Rb2Mn3Ge5O14 (P1)

The starting structure is that of K2Cu3Ge5O14 (P-1), with Cu replaced by Mn, and K replaced by Rb.

Method
VASP relaxed the atoms and the lattice in PBE+U, with PBE PAW potentials (O, Mn_pv, Ge_d, Rb_sv), a 520 eV cutoff, Gaussian smearing of 0.05 eV, U = 3.9 eV on Mn d and 4×3×3 k-points along the computed cell's own vectors. r2SCAN was run once at that geometry, with no U, from the same starting spins. The spins are collinear and spin–orbit coupling is left out, so no moment has an orbital part. An atom's moment is the part within a sphere round it, so the atoms' moments needn't add up to the cell's. In a test, such moments on V to Ni lay typically 0.2 to 0.4 μB from measured ordered moments. In a test, a search of spin orders like the one below ended with antiparallel spins for three in four known antiferromagnets, and with parallel ones for seven in eight ferromagnets.

Computing times, on virtual CPUs of a shared Intel Xeon server
Method | k-points | Work | Runs | Total CPU time
PBE+U (VASP) | 4×3×3 | 1 cell of 24 atoms, relaxed | 10 | 7.5 h
r2SCAN (VASP) | 4×3×3 | 1 cell of 24 atoms, fixed geometry | 1 | 1.8 h
A total includes any relaxation, mostly from another method's geometry, and further runs for band edges, spin states, other properties or references, whose cells and meshes can differ.

A machine-learned potential finds that the relaxed structure, once disturbed, distorts and gains about 21 meV per atom or more. The relaxed crystal lies within 0.1 Å of the higher symmetry P-1. In a test of crystals so near a higher symmetry, about one in twenty had stopped over 1 meV per atom short of its minimum. The PBE+U formation energy is against the pure elements, each relaxed by the same method but with no U on Mn. It includes the fitted corrections of Wang et al. (2021) that the Materials Project uses: −0.687 eV for each O and −1.668 eV for each Mn. In a test on known compounds, such values lay typically 0.05 eV per atom from measured enthalpies, and over 0.18 in one case of ten. It doesn't show whether the crystal is stable against other compounds.

Structure
The crystal is triclinic, P1 (No. 1), with a = 6.341 Å, b = 7.347 Å, c = 8.155 Å, α = 85.1°, β = 73.2°, γ = 84.2°. These and the sites are of the conventional cell, and the computed one has 24 atoms.

Element | Site | Position | Spin moment in PBE+U (μB) | Spin moment in r2SCAN (μB)
O | 1a | 0.9139, 0.2592, 0.4604 | 0.00 | 0.00
O | 1a | 0.4250, 0.8210, 0.2168 | −0.02 | −0.03
O | 1a | 0.2437, 0.4925, 0.2483 | 0.00 | 0.00
O | 1a | 0.2150, 0.1592, 0.1242 | 0.02 | 0.02
O | 1a | 0.6109, 0.8281, 0.5699 | 0.01 | 0.00
O | 1a | 0.0526, 0.1947, 0.7780 | 0.04 | 0.06
O | 1a | 0.3895, 0.1713, 0.4289 | 0.00 | 0.00
O | 1a | 0.0862, 0.7410, 0.5401 | 0.01 | 0.01
O | 1a | 0.9479, 0.8034, 0.2227 | 0.00 | 0.00
O | 1a | 0.7821, 0.8410, 0.8760 | 0.01 | 0.02
O | 1a | 0.5756, 0.1787, 0.7824 | 0.02 | 0.04
O | 1a | 0.7576, 0.5071, 0.7522 | 0.01 | 0.01
O | 1a | 0.6724, 0.1069, 0.0961 | 0.00 | 0.00
O | 1a | 0.3251, 0.8945, 0.9033 | 0.03 | 0.05
Mn | 1a | 0.3657, 0.0510, 0.6688 | 4.58 | 4.49
Mn | 1a | 0.9997, 0.0025, 0.0033 | 4.60 | 4.51
Mn | 1a | 0.6352, 0.9492, 0.3293 | −4.58 | −4.48
Ge | 1a | 0.1658, 0.7256, 0.3079 | −0.01 | −0.01
Ge | 1a | 0.8352, 0.2739, 0.6925 | 0.02 | 0.02
Ge | 1a | 0.8029, 0.7424, 0.6796 | 0.00 | 0.00
Ge | 1a | 0.1967, 0.2573, 0.3200 | 0.01 | 0.01
Ge | 1a | 0.5014, 0.9991, 0.9983 | 0.01 | 0.02
Rb | 1a | 0.7231, 0.4777, 0.1634 | 0.00 | 0.00
Rb | 1a | 0.2767, 0.5227, 0.8376 | 0.00 | 0.00

Results
Property | Method and value
Net spin moment of the 24-atom cell | PBE+U gives 5.00 μB, r2SCAN gives 4.99 μB
Formation energy | PBE+U gives −2.111 eV/atom
Volume | PBE+U gives 15.05 Å³ per atom

In PBE+U the state given has antiparallel spins that don't cancel, and a gap at the computed k-points. Its spins started with sizes of 5 μB on Mn. The crystal was first relaxed from a start with parallel spins, and two other patterns of signs were then tried at that geometry. The lower lay 17 meV per atom of Mn below the first state, so it was relaxed in its turn and is the one given. The first had parallel spins, with a net moment of 15.00 μB for this cell. An order that wasn't tried may lie lower. The relaxation kept the symmetry of the atoms and their starting spins. Any distortions of under 0.02 Å were then averaged out. The crystal started in the space group P-1 and ended in P1. That change may belong to this one state at 0 K, and need not be seen in a sample.